Relaxed structures: Cs2LiCl3

In Cs2LiCl3, one Cl atom in 12 (7-fold site) was replaced by Se or Te. All runs used one cell of 24 atoms, in which the atoms and the lattice relaxed.

Cs2LiCl3 (P21/m), relaxed in PBE (VASP):
{"group": "P2_1/m", "cell": {"a": 4.289, "b": 7.877, "c": 11.901, "beta": 100.38}, "sites": [["Cl", "2e", 0.2021, 0.75, 0.4038], ["Cl", "4f", 0.4108, 0.0018, 0.8218], ["Cs", "2e", 0.0054, 0.75, 0.0102], ["Cs", "2e", 0.1781, 0.25, 0.3562], ["Li", "2e", 0.3513, 0.25, 0.7034]]}

Se substituting for Cl (7-fold site) in Cs2LiCl3 (P21/m), 1 in 12, spin-polarized, relaxed in PBE (VASP):
24
Lattice="8.5183 0 -0.0001 4.2593 0.0122 -8.03 2.1296 11.8004 -0.0176" pbc="T T T"
Cl 6.39 2.166 -8.004
Cs 6.389 7.61 -6.055
Cs 10.647 7.601 -6.123
Cs 4.26 0.066 -6.018
Cs 8.518 0.064 -6.017
Li 6.389 3.488 -5.996
Li 10.648 3.576 -5.836
Cl 4.276 4.8 -5.827
Cl 8.502 4.801 -5.823
Cl 6.389 2.029 -4.101
Cl 10.649 2.048 -3.986
Cl 4.252 9.666 -4.025
Cl 8.526 9.66 -4.022
Cs 4.253 4.256 -2.221
Cs 8.524 4.257 -2.219
Cs 6.391 11.647 -2.05
Cl 10.651 7.047 -1.989
Cl 6.385 7.061 -2.006
Li 4.254 8.307 -2.03
Li 8.523 8.3 -2.028
Cs 10.647 11.656 -2.049
Cl 4.257 9.704 -0.056
Cl 8.522 9.676 -0.053
Se 6.386 2.255 -0.007

Te substituting for Cl (7-fold site) in Cs2LiCl3 (P21/m), 1 in 12, spin-polarized, relaxed in PBE (VASP):
24
Lattice="8.5383 0.0001 -0.0002 4.2695 0.0263 -8.1726 2.1346 11.8501 -0.0374" pbc="T T T"
Cl 6.405 2.194 -8.118
Cs 10.674 7.637 -6.334
Cs 6.403 7.656 -6.182
Cs 4.296 0.031 -6.102
Cs 8.513 0.025 -6.098
Li 6.405 3.499 -6.097
Cl 4.292 4.864 -5.855
Cl 8.517 4.864 -5.852
Li 10.675 3.66 -5.798
Cl 6.405 2.028 -4.212
Cl 4.257 9.677 -4.119
Cl 8.549 9.676 -4.106
Cl 10.674 2.045 -4.04
Cs 4.241 4.328 -2.378
Cs 8.567 4.33 -2.375
Li 4.262 8.339 -2.088
Li 8.545 8.341 -2.079
Cs 6.387 11.651 -2.124
Cs 10.69 11.661 -2.122
Cl 6.399 7.113 -2.048
Cl 10.677 7.099 -2.016
Cl 4.265 9.734 -0.089
Cl 8.544 9.708 -0.087
Te 6.4 2.329 -0.032
